Relaxed structures: InGaP2

Biaxial strain was applied to InGaP2 in the (001) plane. Positive strain is tensile. Indices refer to the conventional cell of the ordered crystal (P-4m2). The atoms and the rest of the lattice relaxed, so that the only stress is the imposed one.

InGaP2 (P-4m2), -2% biaxial strain in the (001) plane, relaxed in PBE (VASP):
{"group": "P-4m2", "cell": {"a": 3.961, "c": 5.87}, "sites": [["Ga", "1c", 0.5, 0.5, 0.5], ["In", "1a", 0, 0, 0], ["P", "2g", 0, 0.5, 0.2709]]}

InGaP2 (P-4m2), -1% biaxial strain in the (001) plane, relaxed in PBE (VASP):
{"group": "P-4m2", "cell": {"a": 4.002, "c": 5.817}, "sites": [["Ga", "1c", 0.5, 0.5, 0.5], ["In", "1a", 0, 0, 0], ["P", "2g", 0, 0.5, 0.2708]]}

InGaP2 (P-4m2), +1% biaxial strain in the (001) plane, relaxed in PBE (VASP):
{"group": "P-4m2", "cell": {"a": 4.082, "c": 5.708}, "sites": [["Ga", "1c", 0.5, 0.5, 0.5], ["In", "1a", 0, 0, 0], ["P", "2g", 0, 0.5, 0.2707]]}

InGaP2 (P-4m2), +2% biaxial strain in the (001) plane, relaxed in PBE (VASP):
{"group": "P-4m2", "cell": {"a": 4.123, "c": 5.653}, "sites": [["Ga", "1c", 0.5, 0.5, 0.5], ["In", "1a", 0, 0, 0], ["P", "2g", 0, 0.5, 0.2706]]}

InGaP2 (P-4m2), +2% biaxial strain in the (001) plane, other dimensions held, relaxed in PBE (VASP):
{"group": "P-4m2", "cell": {"a": 4.123, "c": 5.763}, "sites": [["Ga", "1c", 0.5, 0.5, 0.5], ["In", "1a", 0, 0, 0], ["P", "2g", 0, 0.5, 0.2702]]}
